ErHf2Zr (Pmm2)

This crystal was derived from LuHf2Zr (Pmm2; itself made from HfZr by substitution) by replacing Lu by Er.

The geometry is from PBEsol (VASP, 500 eV cutoff) under symmetry constraints. Values from the machine-learned potential PET-OMat-S follow a separate relaxation.

Computing times, on virtual CPUs of a shared server
Method | k-points | One run
PBEsol (VASP) | 11×7×7 | 5.6 min on 8 CPUs
PET-OMat-S | n/a | under 1 s on 1 CPU
One run is the wall time to compute the 4-atom cell from scratch, at fixed geometry with those k-points, plus any analysis of its bands, orbitals and charges, which differs between methods.

The density of states is a broadened average over interpolated bands, and can be 20% or more from the value at the Fermi level itself. PBEsol: Without U the 4f levels lie too near the Fermi level. The Fermi velocity is from interpolated bands, which at times puts it 10 to 20% too low. The spins were started parallel, and another order may lie lower.

The crystal is orthorhombic (Pmm2). Its primitive cell in POSCAR format:
ErHf2Zr
1.0
3.2105 0 0
0 5.1088 0
0 0 5.614
Zr Er Hf
1 1 2
Direct
0.5 0 0.498
0 0 0.9957
0 0.5 0.6584
0.5 0.5 0.1812

At 0 K, PET-OMat-S finds no imaginary vibration in a supercell of 64 atoms. In PBEsol it is unstable against its elements.

Property | PBEsol | PET-OMat-S
Formation energy (eV/atom) | 0.055 | 0.059
Spin moment per atom (μB) | 0.64 | n/a
Volume per atom (Å³) | 23.02 | 24.16
Bulk modulus (GPa) | n/a | 82
Density of states at E_F (states/eV per atom) | 1.90 | n/a
Mean Fermi velocity (10⁵ m/s) | 1.2 | n/a

It has no band gap in PBEsol, and the states at the Fermi level are mainly Er f.